Relaxed structures: Pd2GeSi

The amount of In in Pd2GeSi was varied, by putting it in place of one Ge atom in cells of 32 and 16 atoms. In each cell the atoms and the lattice relaxed.

Pd2GeSi (Pmn21), relaxed in rev-vdW-DF2 (CP2K):
{"group": "Pmn2_1", "cell": {"a": 3.514, "b": 5.825, "c": 6.226}, "sites": [["Ge", "2a", 0, 0.4362, 0.0761], ["Pd", "2a", 0, 0.2402, 0.6918], ["Pd", "2a", 0, 0.7674, 0.8102], ["Si", "2a", 0, 0.935, 0.422]]}

In substituting for Ge in Pd2GeSi (Pmn21), 12.5% In, relaxed in r2SCAN (VASP):
32
Lattice="0 5.8182 6.2591 0 -5.8092 6.2507 6.8798 5.8137 0.0042" pbc="T T T"
Ge 3.393 2.533 0.471
Pd 5.123 4.416 1.236
Pd 1.72 1.237 1.878
Si 6.875 5.377 2.663
In 1.72 3.278 3.611
Ge 5.119 3.28 3.572
Pd 3.48 1.325 4.333
Pd 6.84 7.138 4.337
Pd 3.474 -1.404 5.051
Pd 6.846 4.41 5.055
Pd 3.556 4.533 5.121
Pd 6.763 10.347 5.125
Si 1.72 0.402 5.745
Si 5.151 0.43 5.843
Si 1.72 6.163 5.774
Si 5.168 6.244 5.847
Ge 0.047 -3.276 6.722
Ge 3.471 2.54 6.668
Ge 6.848 8.354 6.672
Pd 1.72 -1.305 7.414
Pd 1.72 4.354 7.438
Pd 5.196 4.42 7.491
Pd 1.72 1.432 8.165
Pd 5.18 1.376 8.189
Pd 5.14 7.189 8.193
Si 0.011 -0.333 8.926
Si 3.429 -0.333 8.926
Si 3.444 5.382 8.918
Ge 1.72 3.301 9.839
Ge 5.2 3.284 9.827
Pd 3.441 1.442 10.59
Pd 6.879 7.255 10.594

In substituting for Ge in Pd2GeSi (Pmn21), 12.5% In, relaxed in PBEsol (VASP):
32
Lattice="0 5.8055 6.2146 0 -5.7973 6.2069 6.8112 5.8014 0.0038" pbc="T T T"
Ge 3.355 2.53 0.474
Pd 5.068 4.393 1.217
Pd 1.703 1.22 1.882
Si 6.804 5.361 2.641
Ge 5.066 3.268 3.549
In 1.703 3.27 3.586
Pd 3.45 1.329 4.29
Pd 6.767 7.131 4.294
Pd 3.444 -1.387 5.025
Pd 6.773 4.415 5.029
Pd 3.518 4.536 5.088
Pd 6.699 10.337 5.091
Si 1.703 0.4 5.699
Si 1.703 6.155 5.733
Si 5.099 0.43 5.803
Si 5.118 6.231 5.807
Ge 3.437 2.538 6.62
Ge 6.779 8.339 6.624
Ge 0.05 -3.267 6.681
Pd 1.703 -1.312 7.353
Pd 1.703 4.336 7.373
Pd 5.149 4.397 7.428
Pd 1.703 1.419 8.115
Pd 5.125 1.358 8.139
Pd 5.092 7.159 8.143
Si 0.015 -0.333 8.865
Si 3.391 -0.333 8.865
Si 3.413 5.365 8.852
Ge 1.703 3.294 9.773
Ge 5.15 3.272 9.759
Pd 3.409 1.451 10.507
Pd 6.808 7.252 10.511

In substituting for Ge in Pd2GeSi (Pmn21), 12.5% In, relaxed in rev-vdW-DF2 (CP2K):
32
Lattice="0 5.9092 6.2651 0 -5.9 6.2566 6.9631 5.9046 0.0042" pbc="T T T"
Ge 3.437 2.594 0.497
Pd 5.184 4.494 1.232
Pd 1.741 1.242 1.889
Si 6.954 5.478 2.644
In 1.741 3.312 3.625
Ge 5.179 3.307 3.596
Pd 3.519 1.334 4.33
Pd 6.926 7.238 4.334
Pd 3.515 -1.408 5.061
Pd 6.929 4.496 5.065
Pd 3.582 4.625 5.124
Pd 6.863 10.53 5.129
Si 1.741 0.386 5.728
Si 5.212 0.418 5.826
Si 1.741 6.251 5.767
Si 5.233 6.323 5.83
Ge 3.512 2.603 6.69
Ge 6.933 8.508 6.694
Ge 0.044 -3.306 6.753
Pd 1.741 -1.316 7.424
Pd 1.741 4.434 7.445
Pd 5.26 4.499 7.493
Pd 1.741 1.438 8.176
Pd 5.234 1.376 8.199
Pd 5.21 7.28 8.203
Si 0.017 -0.325 8.92
Si 3.465 -0.325 8.92
Si 3.491 5.482 8.905
Ge 1.741 3.331 9.868
Ge 5.265 3.312 9.857
Pd 3.483 1.457 10.598
Pd 6.961 7.361 10.603

In substituting for Ge in Pd2GeSi (Pmn21), 25% In, relaxed in r2SCAN (VASP):
16
Lattice="-3.4509 5.8457 0.0058 -3.4509 -5.8457 -0.0058 3.4509 0.0063 6.2737" pbc="T T T"
Ge -3.383 -3.283 0.439
Ge -3.519 2.563 0.445
Pd -5.176 -1.476 1.197
Pd -1.725 -1.301 1.218
Pd -1.725 -4.597 1.873
Pd -1.725 1.447 1.889
Si -3.454 -0.383 2.675
Si 0.003 -0.383 2.675
In -1.725 -2.571 3.633
Ge -1.725 3.296 3.583
Pd -3.347 1.373 4.354
Pd -0.104 1.373 4.354
Pd 0.145 -1.321 5.119
Pd -0.145 4.524 5.125
Si -1.725 0.279 5.812
Si 1.725 0.511 5.796

In substituting for Ge in Pd2GeSi (Pmn21), 25% In, relaxed in PBEsol (VASP):
16
Lattice="-3.3987 5.8535 0.0051 -3.3987 -5.8535 -0.0051 3.3987 0.0055 6.2342" pbc="T T T"
Ge -3.322 -3.281 0.435
Ge -3.476 2.573 0.44
Pd -5.098 -1.489 1.18
Pd -1.699 -1.308 1.201
Pd -1.699 -4.621 1.881
Pd -1.699 1.435 1.881
Si -3.397 -0.389 2.664
Si -0.001 -0.389 2.664
In -1.699 -2.581 3.609
Ge -1.699 3.297 3.554
Pd -3.286 1.38 4.317
Pd -0.113 1.38 4.317
Pd 0.144 -1.308 5.089
Pd -0.144 4.546 5.094
Si -1.699 0.28 5.786
Si 1.699 0.52 5.761

In substituting for Ge in Pd2GeSi (Pmn21), 25% In, relaxed in rev-vdW-DF2 (CP2K):
16
Lattice="-3.4695 5.9627 0.0064 -3.4695 -5.9627 -0.0064 3.4695 0.007 6.2839" pbc="T T T"
Ge -3.396 -3.321 0.455
Ge -3.543 2.642 0.461
Pd -5.204 -1.497 1.202
Pd -1.735 -1.308 1.215
Pd -1.735 -4.714 1.884
Pd -1.735 1.458 1.895
Si -3.466 -0.379 2.67
Si -0.004 -0.379 2.67
In -1.735 -2.644 3.639
Ge -1.735 3.334 3.607
Pd -3.366 1.388 4.358
Pd -0.103 1.388 4.358
Pd 0.135 -1.326 5.123
Pd -0.135 4.637 5.129
Si -1.735 0.268 5.812
Si 1.735 0.508 5.792
